Co3AgCu2Au2 (R3m)

Co3AgCu2Au2 was modelled from Ni3AgCu2Sn2 (R3m; itself made from Cu3Sn by substitution) by replacing Sn by Au, then replacing Ni by Co.

How was it computed?
The geometry is from PBEsol (our DFT code, 420 eV cutoff) under symmetry constraints. Single-point runs followed with the hybrid HSE06 (our DFT code). Values from the machine-learned potential SevenNet-0 follow a separate relaxation.

Computing times, on virtual CPUs of a shared AMD EPYC server
Method | k-points | One run
PBEsol (our DFT code) | 11×11×11 | 2.4 min on 2 CPUs
r2SCAN (VASP) | 11×11×11 | not given
HSE06 (our DFT code) | 9×9×9 | 2.4 min on 16 CPUs
SevenNet-0 | n/a | under 1 s on 1 CPU
One run is the wall time to compute the 8-atom cell from scratch, at fixed geometry with those k-points, plus any analysis of its bands, orbitals and charges, which differs between methods.

A machine-learned potential finds that this structure, once disturbed, distorts and gains at least 49 meV per atom. HSE06 tends to make a metal's bands too wide and its moments too large, so a GGA is often nearer to measurement. The density of states is a broadened average over interpolated bands, and can be 20% or more from the value at the Fermi level itself. Bulk Co3AgCu2Au2 was computed with parallel spins. At its relaxed geometry under PBEsol, one antiparallel start ends within 15 meV per magnetic atom, so the true order is left open.

Where are the atoms?
The crystal is trigonal (R3m). Its primitive cell in fractional coordinates:
a, b, c = 4.22, 4.22, 7.313 Å; α, β, γ = 90°, 106.77°, 120°
Co 0.2655 0.1327 0.3982
Co 0.4877 0.2439 0.7316
Co 0.7568 0.8784 0.6353
Cu 0.7428 0.3714 0.1142
Cu 0.245 0.6225 0.8675
Ag 0.4989 0.7495 0.2484
Au 0.0022 0.0011 0.0032
Au 0.001 0.5005 0.5015

What does the calculation predict?
Property | Method and value
Formation energy (eV/atom) | PBEsol gives 0.241, SevenNet-0 gives 0.263
Spin moment per atom (μB) | PBEsol gives 0.65, HSE06 gives 0.77
Volume per atom (Å³) | PBEsol gives 13.30, SevenNet-0 gives 14.25
Density of states at E_F (states/eV per atom) | PBEsol gives 1.05, HSE06 gives 0.29

It has no band gap in PBEsol, and the states at the Fermi level are mainly Co d. It has none in HSE06 either.

What is known of its stability?
At 0 K, SevenNet-0 finds a vibration that is very soft or unstable. In PBEsol it is unstable against its elements.